Computed properties of HfZrTi2S8 (Pm)

HfZrTi2S8 was built from HfZrTi2O8 (Pm; itself made from HfO2 by substitution) by replacing O by S.

PBEsol: plane-wave DFT (VASP), gave the structure
mBJ: DFT with a model potential (VASP), at the PBEsol geometry
MACE-MPA-0+D3(BJ): machine-learned potential, relaxed for itself

Computing times, on virtual CPUs of a shared Intel Xeon (Granite Rapids) server
Method | k-points | One run
PBEsol (VASP) | 4×6×3 | 3.2 min on 2 CPUs
mBJ (VASP) | 4×6×3 | 28 min on 2 CPUs
MACE-MPA-0+D3(BJ) | n/a | under 1 s on 1 CPU
One run is the wall time to compute the 12-atom cell from scratch, at fixed geometry with those k-points, plus any analysis of its bands, orbitals and charges, which differs between methods.

The cell's proportions changed by 23% as it relaxed. The formation energy's elemental references include the S8 molecule.

The crystal is monoclinic (Pm). Its primitive cell in extended XYZ format, in Å:
12
Lattice="6.2967 0 -1.1012 0 3.6467 0 -1.4028 0 9.7497" pbc="T T T"
S 2.873 1.823 8.9
S 4.755 0 1.697
S 1.693 0 2.227
S -0.143 1.823 9.472
S 3.646 1.823 3.951
S 4.134 0 6.526
S 0.817 0 7.058
S 0.396 1.823 4.518
Ti 3.039 1.823 1.336
Ti 5.36 0 4.327
Zr 2.309 1.823 6.16
Hf 6.081 0 -0.505

Hf has 7 S at 2.50 to 2.77 Å; Zr has 7 S at 2.52 to 2.80 Å; Ti has 7 S at 2.39 to 2.70 Å.

At 0 K, MACE-MPA-0+D3(BJ) finds no imaginary vibration in a supercell of 48 atoms.

Property | Method and value
Band gap (eV) | PBEsol gives 0.41, mBJ gives 1.12
Formation energy (eV/atom) | PBEsol gives −1.407, MACE-MPA-0+D3(BJ) gives −1.471
Volume per atom (Å³) | PBEsol gives 18.19, MACE-MPA-0+D3(BJ) gives 18.38
Bulk modulus (GPa) | MACE-MPA-0+D3(BJ) gives 81
Harmonic-mean electron mass (m_e) | PBEsol gives 0.395

In PBEsol the gap is direct; the valence edge is mainly S p.